Relaxed structures: Ni2GeO4

One point defect at a time was put into Ni2GeO4: O vacancy; Ni vacancy; H interstitial. The perfect cell has 28 atoms. Its lattice was held, and the atoms relaxed.

Ni2GeO4 (Fd-3m), spin-polarized, relaxed in PBEsol (VASP):
{"group": "Fd-3m", "origin": 2, "cell": {"a": 8.2}, "sites": [["Ge", "8b", 0.125, 0.125, 0.625], ["Ni", "16c", 0, 0, 0], ["O", "32e", 0.0015, 0.0015, 0.2485]]}

A neutral O vacancy in Ni2GeO4 (Fd-3m), 28-atom cell, spin-polarized, relaxed in PBEsol (VASP):
27
Lattice="-4.0998 0 4.0998 -4.0998 0 -4.0998 0 -8.1996 0" pbc="T T T"
Ni -3.089 -7.159 -3.089
Ni -5.116 -1.032 -3.081
O -3.081 -1.005 -3.081
O -3.033 -5.148 -3.033
O -5.121 -3.054 -3.041
Ge -2.051 -2.06 -2.051
Ge -6.146 -6.13 -2.046
Ni -1.057 -7.129 -1.057
Ni -3.028 -5.139 -1.055
O -3.057 -7.145 -1.046
O -5.09 -5.117 -0.99
O -7.141 -3.054 -1.021
Ni -5.116 -3.089 -1.017
O -3.059 -3.113 -0.997
Ni -7.181 -1.032 -1.016
O -5.13 -1.022 -1.03
O -1.016 -0.993 -1.016
Ge -0.112 -4.209 -0.112
Ge -4.091 -8.193 0.009
O -1.026 -7.158 0.981
O -5.146 -7.145 1.042
O -3.096 -5.115 1.004
O -5.097 -3.113 1.041
O -3.056 -1.025 1.044
Ni -5.155 -5.139 1.071
Ni -3.047 -3.077 1.053
O -3.119 -7.158 3.074

A neutral Ni vacancy in Ni2GeO4 (Fd-3m), 28-atom cell, spin-polarized, relaxed in PBEsol (VASP):
{"group": "P2/m", "cell": {"a": 5.798, "b": 5.798, "c": 8.2, "beta": 90.0}, "sites": [["Ge", "2m", 0.2317, 0, 0.6178], ["Ge", "2n", 0.2548, 0.5, 0.8785], ["Ni", "1a", 0, 0, 0], ["Ni", "1d", 0.5, 0, 0], ["Ni", "1f", 0, 0.5, 0.5], ["Ni", "4o", 0.261, 0.2517, 0.2548], ["O", "2m", 0.017, 0, 0.243], ["O", "2m", 0.4893, 0, 0.7461], ["O", "2n", 0.0013, 0.5, 0.2471], ["O", "2n", 0.4884, 0.5, 0.2373], ["O", "4o", 0.2304, 0.255, 0.4943], ["O", "4o", 0.2483, 0.2421, 0.0062]]}

A neutral H interstitial in Ni2GeO4 (Fd-3m), 28-atom cell, spin-polarized, relaxed in PBEsol (VASP):
29
Lattice="-4.0998 0 4.0998 -4.0998 0 -4.0998 0 -8.1996 0" pbc="T T T"
Ge -4.099 -4.057 -4.043
Ni -3.128 -7.149 -3.095
O -3.118 -5.129 -3.003
O -5.147 -3.032 -3.012
O -3.098 -7.241 -1.056
H -2.157 -3.765 -1.053
O -2.869 -3.006 -1.067
Ni -1.083 -7.111 -1.029
Ni -3.286 -5.3 -0.986
O -5.23 -5.109 -0.992
O -1.146 -4.984 -0.997
Ni -5.148 -3.102 -1.01
O -7.184 -3.036 -1.007
O -5.146 -1.066 -1.034
Ge -4.142 -0.021 0.016
O -5.183 -7.158 1.029
O -1.074 -7.151 1.004
O -3.172 -5.092 1.007
O -5.1 -3.053 0.983
O -7.229 -0.955 0.97
O -3.083 -1.04 1.043
Ni -1.058 -0.998 1.027
Ni -5.2 -5.108 1.05
Ni -3.096 -3.067 1.066
Ge -6.049 -1.859 1.926
Ge -2.131 -6.138 2.03
O -3.159 -7.147 3.079
Ni -3.081 -0.987 3.058
O -5.087 -0.919 3.086
